Relaxed structures: Ba3Cu4Sb4

Hydrostatic pressure was applied to Ba3Cu4Sb4. The atoms and the lattice relaxed at each pressure.

Ba3Cu4Sb4 (C2/m), relaxed in r2SCAN (VASP):
{"group": "C2/m", "cell": {"a": 26.893, "b": 4.61, "c": 4.835, "beta": 100.28}, "sites": [["Ba", "2a", 0, 0, 0], ["Ba", "4i", 0.1562, 0.5, 0.1539], ["Cu", "4i", 0.0996, 0, 0.5996], ["Cu", "4i", 0.249, 0.5, 0.7692], ["Sb", "4i", 0.0561, 0.5, 0.5555], ["Sb", "4i", 0.1982, 0, 0.6858]]}

Ba3Cu4Sb4 (C2/m), relaxed in PBEsol (VASP):
{"group": "C2/m", "cell": {"a": 26.558, "b": 4.556, "c": 4.738, "beta": 99.96}, "sites": [["Ba", "2a", 0, 0, 0], ["Ba", "4i", 0.1556, 0.5, 0.1495], ["Cu", "4i", 0.0998, 0, 0.5991], ["Cu", "4i", 0.2498, 0.5, 0.7833], ["Sb", "4i", 0.0562, 0.5, 0.5543], ["Sb", "4i", 0.1986, 0, 0.6752]]}

Ba3Cu4Sb4 (C2/m), at 2 GPa, relaxed in r2SCAN (VASP):
{"group": "C2/m", "cell": {"a": 26.629, "b": 4.564, "c": 4.752, "beta": 100.09}, "sites": [["Ba", "2a", 0, 0, 0], ["Ba", "4i", 0.1554, 0.5, 0.1514], ["Cu", "4i", 0.0996, 0, 0.5995], ["Cu", "4i", 0.2496, 0.5, 0.7749], ["Sb", "4i", 0.0559, 0.5, 0.5547], ["Sb", "4i", 0.1981, 0, 0.6812]]}

Ba3Cu4Sb4 (C2/m), at 2 GPa, relaxed in PBEsol (VASP):
{"group": "C2/m", "cell": {"a": 26.321, "b": 4.514, "c": 4.662, "beta": 99.82}, "sites": [["Ba", "2a", 0, 0, 0], ["Ba", "4i", 0.1549, 0.5, 0.1478], ["Cu", "4i", 0.0996, 0, 0.5986], ["Cu", "4i", 0.25, 0.5, 0.784], ["Sb", "4i", 0.056, 0.5, 0.5535], ["Sb", "4i", 0.1984, 0, 0.6736]]}

Ba3Cu4Sb4 (C2/m), at 4 GPa, relaxed in r2SCAN (VASP):
{"group": "C2/m", "cell": {"a": 26.402, "b": 4.526, "c": 4.686, "beta": 99.97}, "sites": [["Ba", "2a", 0, 0, 0], ["Ba", "4i", 0.1549, 0.5, 0.15], ["Cu", "4i", 0.0995, 0, 0.5993], ["Cu", "4i", 0.2498, 0.5, 0.7757], ["Sb", "4i", 0.0558, 0.5, 0.5541], ["Sb", "4i", 0.1981, 0, 0.6797]]}

Ba3Cu4Sb4 (C2/m), at 4 GPa, relaxed in PBEsol (VASP):
{"group": "C2/m", "cell": {"a": 26.117, "b": 4.477, "c": 4.6, "beta": 99.7}, "sites": [["Ba", "2a", 0, 0, 0], ["Ba", "4i", 0.1544, 0.5, 0.1461], ["Cu", "4i", 0.0995, 0, 0.5981], ["Cu", "4i", 0.2499, 0, 0.2137], ["Sb", "4i", 0.0558, 0.5, 0.5526], ["Sb", "4i", 0.1983, 0, 0.6711]]}

Ba3Cu4Sb4 (C2/m), at 8 GPa, relaxed in r2SCAN (VASP):
{"group": "C2/m", "cell": {"a": 26.032, "b": 4.458, "c": 4.579, "beta": 99.77}, "sites": [["Ba", "2a", 0, 0, 0], ["Ba", "4i", 0.154, 0.5, 0.1469], ["Cu", "4i", 0.0993, 0, 0.5977], ["Cu", "4i", 0.25, 0, 0.2195], ["Sb", "4i", 0.0555, 0.5, 0.5527], ["Sb", "4i", 0.1979, 0, 0.6751]]}

Ba3Cu4Sb4 (C2/m), at 8 GPa, relaxed in PBEsol (VASP):
{"group": "C2/m", "cell": {"a": 25.783, "b": 4.417, "c": 4.492, "beta": 99.54}, "sites": [["Ba", "2a", 0, 0, 0], ["Ba", "4i", 0.1536, 0.5, 0.1447], ["Cu", "4i", 0.0992, 0, 0.598], ["Cu", "4i", 0.25, 0, 0.2138], ["Sb", "4i", 0.0555, 0.5, 0.5517], ["Sb", "4i", 0.1979, 0, 0.6699]]}
